Relaxed structures: Ta3VO10

A uniaxial stress strained Ta3VO10 along [010]. Positive strain is tensile. Indices refer to the conventional cell of the ordered crystal (Pm). The atoms and the rest of the lattice relaxed, so that the only stress is the imposed one.

Ta3VO10 (Pm), -1% uniaxial strain along [010], relaxed in PBE (VASP):
{"group": "Pm", "cell": {"a": 3.932, "b": 3.779, "c": 12.888, "beta": 90.11}, "sites": [["O", "1a", 0.0027, 0, 0.3109], ["O", "1a", 0.0066, 0, 0.6953], ["O", "1a", 0.4914, 0, 0.1369], ["O", "1a", 0.5045, 0, 0.851], ["O", "1a", 0.995, 0, 0.9888], ["O", "1b", 0.0003, 0.5, 0.1811], ["O", "1b", 0.0119, 0.5, 0.5042], ["O", "1b", 0.5121, 0.5, 0.3526], ["O", "1b", 0.5192, 0.5, 0.6515], ["O", "1b", 0.9939, 0.5, 0.8226], ["Ta", "1a", 0.9652, 0, 0.1389], ["Ta", "1b", 0.036, 0.5, 0.3574], ["Ta", "1b", 0.048, 0.5, 0.6547], ["V", "1a", 0.9133, 0, 0.8542]]}

Ta3VO10 (Pm), -2% uniaxial strain along [010], relaxed in PBE (VASP):
{"group": "Pm", "cell": {"a": 3.936, "b": 3.741, "c": 12.957, "beta": 90.13}, "sites": [["O", "1a", 0.0018, 0, 0.3103], ["O", "1a", 0.0049, 0, 0.6961], ["O", "1a", 0.4914, 0, 0.1359], ["O", "1a", 0.504, 0, 0.8516], ["O", "1a", 0.9944, 0, 0.9887], ["O", "1b", 0.0014, 0.5, 0.182], ["O", "1b", 0.0121, 0.5, 0.5042], ["O", "1b", 0.5123, 0.5, 0.354], ["O", "1b", 0.5191, 0.5, 0.6507], ["O", "1b", 0.995, 0.5, 0.8224], ["Ta", "1a", 0.9653, 0, 0.1377], ["Ta", "1b", 0.0372, 0.5, 0.358], ["Ta", "1b", 0.0487, 0.5, 0.6536], ["V", "1a", 0.9125, 0, 0.8546]]}

Ta3VO10 (Pm), -3% uniaxial strain along [010], relaxed in PBE (VASP):
{"group": "Pm", "cell": {"a": 3.941, "b": 3.703, "c": 13.027, "beta": 90.16}, "sites": [["O", "1a", 0.0006, 0, 0.3096], ["O", "1a", 0.0031, 0, 0.6969], ["O", "1a", 0.4912, 0, 0.1349], ["O", "1a", 0.5039, 0, 0.8522], ["O", "1a", 0.994, 0, 0.9887], ["O", "1b", 0.0028, 0.5, 0.1829], ["O", "1b", 0.0122, 0.5, 0.5043], ["O", "1b", 0.5125, 0.5, 0.3555], ["O", "1b", 0.519, 0.5, 0.65], ["O", "1b", 0.9964, 0.5, 0.8223], ["Ta", "1a", 0.9641, 0, 0.1365], ["Ta", "1b", 0.0388, 0.5, 0.3587], ["Ta", "1b", 0.0495, 0.5, 0.6525], ["V", "1a", 0.9118, 0, 0.8551]]}

Ta3VO10 (Pm), -3% uniaxial strain along [010], other dimensions held, relaxed in PBE (VASP) (doubtful: the cells may differ in a second way, such as a distortion that only some of them made, so their differences needn't come from the stated change):
{"group": "Pm", "cell": {"a": 3.929, "b": 3.703, "c": 12.822, "beta": 90.09}, "sites": [["O", "1a", 0.0028, 0, 0.9878], ["O", "1a", 0.006, 0, 0.3098], ["O", "1a", 0.0082, 0, 0.6965], ["O", "1a", 0.5006, 0, 0.1351], ["O", "1a", 0.5038, 0, 0.8515], ["O", "1b", 0.0054, 0.5, 0.1827], ["O", "1b", 0.0128, 0.5, 0.5049], ["O", "1b", 0.5021, 0.5, 0.3551], ["O", "1b", 0.5276, 0.5, 0.6511], ["O", "1b", 0.9983, 0.5, 0.8233], ["Ta", "1a", 0.9803, 0, 0.1367], ["Ta", "1b", 0.059, 0.5, 0.6538], ["Ta", "1b", 0.9806, 0.5, 0.3581], ["V", "1a", 0.9124, 0, 0.8537]]}
